Crystal record: MgZn2Cd3Se3Te3 (Cm)

This crystal was built from MgCdSeTe (R3m) by replacing 66.7% of the Mg by Zn in an ordered pattern.

We optimised the atoms and lattice with plane-wave r2SCAN in our DFT code, keeping the symmetry. For comparison we relaxed it with the hybrid HSE06 (VASP), PBEsol (our DFT code) and the machine-learned potential PET-MAD-S 1.6.

Computing times, on virtual CPUs of a shared AMD EPYC server
Method | k-points | One run
r2SCAN (our DFT code) | 4×4×4 | 3.5 min on 1 CPU
PBEsol (our DFT code) | 4×4×4 | 2.3 min on 1 CPU
HSE12 (VASP) | 2×2×2 | not given
HSE06 (VASP) | 2×2×2 | not given
PET-MAD-S 1.6 | n/a | under 1 s on 1 CPU
One run is the wall time to compute the 12-atom cell from scratch, at fixed geometry with those k-points, plus any analysis of its bands, orbitals and charges, which differs between methods. Semilocal runs correct the energies, forces and stresses of HSE06 (VASP) for a coarse k-mesh, and a single run's time leaves them out.

Spin-orbit coupling is left out of the properties listed below, though the crystal holds Te. The HSE06 k-mesh is coarse, which can put its gap about 0.05 eV off.

Property | r2SCAN | HSE06 | PBEsol | PET-MAD-S 1.6
Band gap (eV) | 0.78 | 1.17 | 0.28 | n/a
Formation energy (eV/atom) | −0.718 | −0.731 | −0.536 | −0.736
Volume per atom (Å³) | 29.40 | 29.58 | 28.72 | 29.37
Bulk modulus (GPa) | n/a | n/a | 46 | 43
Harmonic-mean electron mass (m_e) | 0.126 | 0.137 | n/a | n/a
Harmonic-mean hole mass (m_e) | 0.26 | 0.28 | n/a | n/a
Shear modulus (GPa) | n/a | n/a | 17 | 17
Debye temperature from elasticity (K) | n/a | n/a | 193 | 197

In r2SCAN the gap is direct in this ordered cell; the valence edge is mainly Te p.

At 0 K, r2SCAN finds no imaginary vibration at the zone centre.

Monoclinic, Cm (No. 8), with a = 7.529 Å, b = 13.046 Å, c = 7.610 Å, β = 109.3°
Zn 4b (0.164, 0.1664, 0.994)
Mg 2a (0.667, 0, 0.001)
Se 4b (0.024, 0.3266, 0.090), 2a (0.042, 0, 0.091)
Cd 4b (0.152, 0.3302, 0.458), 2a (0.156, 0, 0.459)
Te 4b (0.041, 0.1652, 0.625), 2a (0.542, 0, 0.615)

Mg has 3 Se at 2.68 to 2.69 and 1 Te at 2.77 Å; Zn has 3 Se at 2.56 and 1 Te at 2.65 Å; Cd has 1 Se at 2.64 to 2.65 and 3 Te at 2.76 to 2.78 Å.